ScIn2AlN4 (C2)

ScIn2AlN4 was built from ScIn2AlN4 (Pmmm; itself made from ScN by substitution) by rearranging the Sc and In atoms into a pattern of space group C2.

How was it computed?
The DFT code relaxed the cell in PBE, with the DFT code's soft PAW datasets, plane waves to 420 eV, Gaussian smearing of 0.02 eV. That geometry also served for the hybrid PBE0.

Computing times, on virtual CPUs of a shared Intel Xeon (Granite Rapids) server
Method | k-points | One run
PBE | 5×5×5 | 3.2 min on 1 CPU
r2SCAN+D3(BJ)-ATM | 5×5×5 | 2 min on 1 CPU
PBE0 | 3×3×3 | 6.2 min on 1 CPU
One run is the wall time to compute the 16-atom cell from scratch, at fixed geometry with those k-points, plus any analysis of its bands, orbitals and charges, which differs between methods.

A machine-learned potential finds that this structure, once disturbed, distorts and gains at least 6 meV per atom.

Where are the atoms?
data_ScIn2AlN4
_symmetry_space_group_name_H-M 'C2'
_symmetry_Int_Tables_number 5
_cell_length_a 6.36
_cell_length_b 12.849
_cell_length_c 5.532
_cell_angle_alpha 90
_cell_angle_beta 124.7
_cell_angle_gamma 90
loop_
_atom_site_label
_atom_site_fract_x
_atom_site_fract_y
_atom_site_fract_z
N1 0.2372 0.4979 0.4802
N2 0.2467 0.8854 0.0093
N3 0.2521 0.2519 0.5116
N4 0.2545 0.6101 0
Al1 0 0.0009 0
Al2 0 0.4996 0
Sc1 0 0.7555 0
In1 0 0.2499 0
Sc2 0 0.3813 0.5
In2 0 0.878 0.5
In3 0 0.121 0.5
In4 0 0.6233 0.5

What does the calculation predict?
Property | Method and value
Band gap (eV) | PBE gives 1.50, PBE0 gives 3.23
Formation energy (eV/atom) | PBE gives −0.463
Volume per atom (Å³) | PBE gives 11.61

In PBE the gap is indirect; the valence edge is mainly N p; the conduction edge is mainly N s and In s. r2SCAN+D3(BJ)-ATM in a DFT program disagrees on the formation energy, giving −0.786 eV/atom.

What is known of its stability?
At 0 K, PBE finds it unstable, with imaginary vibration at the zone centre (down to 174i cm⁻¹). In PBE another ordering, of space group Pmm2, lies 11 meV/atom lower.